Relaxed structures: InB4Sb5

Films of InB4Sb5 with (100) faces were cut to different thicknesses. Each has the bulk's composition, and bare surfaces. Indices refer to the conventional cell of the ordered crystal (Imm2). The in-plane lattice was held at the bulk's, and all atoms relaxed.

The (100) surface of InB4Sb5 (Imm2), 3.7 Å film, relaxed in r2SCAN:
20
Lattice="5.525 0 0 0 19.6474 0 0 0 14.8659" pbc="T T F"
Sb 1.448 7.414 5.91
Sb 1.448 12.233 5.91
Sb 2.018 0 6.489
Sb 1.504 3.752 6.631
Sb 1.504 15.895 6.631
In 2.612 9.824 6.672
B 2.466 5.739 7.026
B 2.466 13.908 7.026
B 5.388 7.873 7.381
B 5.388 11.774 7.381
B 2.626 1.95 7.485
B 2.626 17.697 7.485
B 5.229 4.084 7.839
B 5.229 15.563 7.839
In 5.375 0 8.194
Sb 4.267 6.072 8.235
Sb 4.267 13.576 8.235
Sb 4.781 9.824 8.376
Sb 4.211 2.41 8.956
Sb 4.211 17.238 8.956

The (100) surface of InB4Sb5 (Imm2), 3.7 Å film, relaxed in PBEsol:
20
Lattice="5.4843 0 0 0 19.7389 0 0 0 14.8659" pbc="T T F"
Sb 1.44 7.44 5.952
Sb 1.44 12.299 5.952
Sb 2.008 0 6.469
Sb 1.506 3.771 6.629
Sb 1.506 15.968 6.629
In 2.568 9.869 6.718
B 2.447 5.756 7.051
B 2.447 13.983 7.051
B 5.343 7.919 7.407
B 5.343 11.82 7.407
B 2.601 1.95 7.459
B 2.601 17.789 7.459
B 5.189 4.113 7.815
B 5.189 15.626 7.815
In 5.311 0 8.148
Sb 4.248 6.098 8.237
Sb 4.248 13.641 8.237
Sb 4.751 9.869 8.397
Sb 4.183 2.429 8.914
Sb 4.183 17.31 8.914

The (100) surface of InB4Sb5 (Imm2), 5.6 Å film, relaxed in r2SCAN:
30
Lattice="5.525 0 0 0 19.6474 0 0 0 16.7318" pbc="T T F"
Sb 3.076 0 6.162
Sb 1.463 3.479 6.391
Sb 0.833 7.306 6.352
Sb 0.833 12.342 6.352
Sb 1.463 16.169 6.391
In 2.122 9.824 6.504
B 1.974 5.601 7.422
B 1.974 14.047 7.422
B 2.587 1.811 7.528
B 2.587 17.837 7.528
In 0.961 0 8.366
Sb 4.89 2.379 8.366
B 0.835 4.716 8.366
Sb 4.064 5.875 8.366
B 5.316 7.852 8.366
Sb 4.21 9.824 8.366
B 5.316 11.795 8.366
Sb 4.064 13.772 8.366
B 0.835 14.931 8.366
Sb 4.89 17.268 8.366
B 2.587 1.811 9.204
B 2.587 17.837 9.204
B 1.974 5.601 9.31
B 1.974 14.047 9.31
In 2.122 9.824 10.228
Sb 1.463 3.479 10.341
Sb 1.463 16.169 10.341
Sb 0.833 7.306 10.379
Sb 0.833 12.342 10.379
Sb 3.076 0 10.57

The (100) surface of InB4Sb5 (Imm2), 5.6 Å film, relaxed in PBEsol:
30
Lattice="5.4843 0 0 0 19.7389 0 0 0 16.7318" pbc="T T F"
Sb 3.107 0 6.202
Sb 1.437 3.5 6.403
Sb 0.868 7.317 6.369
Sb 0.868 12.422 6.369
Sb 1.437 16.239 6.403
In 2.113 9.869 6.542
B 1.982 5.597 7.435
B 1.982 14.141 7.435
B 2.498 1.792 7.526
B 2.498 17.946 7.526
In 0.887 0 8.366
Sb 4.754 2.392 8.366
B 0.823 4.715 8.366
Sb 4.077 5.891 8.366
B 5.325 7.88 8.366
Sb 4.245 9.869 8.366
B 5.325 11.859 8.366
Sb 4.077 13.848 8.366
B 0.823 15.024 8.366
Sb 4.754 17.347 8.366
B 2.498 1.792 9.206
B 2.498 17.946 9.206
B 1.982 5.597 9.297
B 1.982 14.141 9.297
In 2.113 9.869 10.189
Sb 1.437 3.5 10.329
Sb 1.437 16.239 10.329
Sb 0.868 7.317 10.363
Sb 0.868 12.422 10.363
Sb 3.107 0 10.53

The (100) surface of InB4Sb5 (Imm2), 7.5 Å film, relaxed in r2SCAN:
40
Lattice="5.525 0 0 0 19.6474 0 0 0 18.5977" pbc="T T F"
Sb 1.887 0 6.011
Sb 1.214 7.28 6.06
Sb 1.214 12.367 6.06
In 2.438 9.824 6.333
Sb 1.307 3.733 6.461
Sb 1.307 15.915 6.461
B 2.489 5.626 6.888
B 2.489 14.021 6.888
B 2.548 1.9 7.043
B 2.548 17.747 7.043
Sb 4.691 9.824 7.941
B 0.138 7.698 8.096
B 0.138 11.949 8.096
Sb 4.186 5.875 8.317
Sb 4.186 13.772 8.317
In 0.341 0 8.38
B 0.004 4.007 8.414
B 0.004 15.641 8.414
Sb 4.153 2.181 8.569
Sb 4.153 17.466 8.569
Sb 1.39 7.642 10.029
Sb 1.39 12.005 10.029
B 2.767 5.817 10.184
In 3.104 9.824 10.218
B 2.767 13.831 10.184
Sb 1.424 3.948 10.281
Sb 1.424 15.699 10.281
B 2.901 2.125 10.502
B 2.901 17.522 10.502
Sb 1.928 0 10.656
B 5.31 7.923 11.555
B 5.31 11.724 11.555
B 5.252 4.198 11.709
B 5.252 15.45 11.709
Sb 4.069 6.091 12.137
Sb 4.069 13.556 12.137
In 5.201 0 12.264
Sb 3.977 2.544 12.537
Sb 3.977 17.104 12.537
Sb 4.649 9.824 12.586

The (100) surface of InB4Sb5 (Imm2), 7.5 Å film, relaxed in PBEsol:
40
Lattice="5.4843 0 0 0 19.7389 0 0 0 18.5977" pbc="T T F"
Sb 1.852 0 6.042
Sb 1.214 7.285 6.089
Sb 1.214 12.454 6.089
In 2.37 9.869 6.384
Sb 1.3 3.74 6.499
Sb 1.3 15.998 6.499
B 2.472 5.634 6.92
B 2.472 14.105 6.92
B 2.51 1.888 7.08
B 2.51 17.851 7.08
Sb 4.698 9.869 7.889
B 0.139 7.721 8.1
B 0.139 12.017 8.1
Sb 4.165 5.899 8.326
Sb 4.165 13.84 8.326
In 0.365 0 8.44
B 0 4.024 8.428
B 0 15.715 8.428
Sb 4.124 2.191 8.58
Sb 4.124 17.548 8.58
Sb 1.382 7.679 10.017
Sb 1.382 12.06 10.017
B 2.742 5.846 10.17
In 3.107 9.869 10.158
B 2.742 13.893 10.17
Sb 1.423 3.971 10.272
Sb 1.423 15.768 10.272
B 2.881 2.148 10.498
B 2.881 17.591 10.498
Sb 1.956 0 10.709
B 5.252 7.981 11.518
B 5.252 11.758 11.518
B 5.214 4.235 11.677
B 5.214 15.504 11.677
Sb 4.042 6.129 12.098
Sb 4.042 13.61 12.098
In 5.112 0 12.214
Sb 3.956 2.585 12.509
Sb 3.956 17.154 12.509
Sb 4.594 9.869 12.556
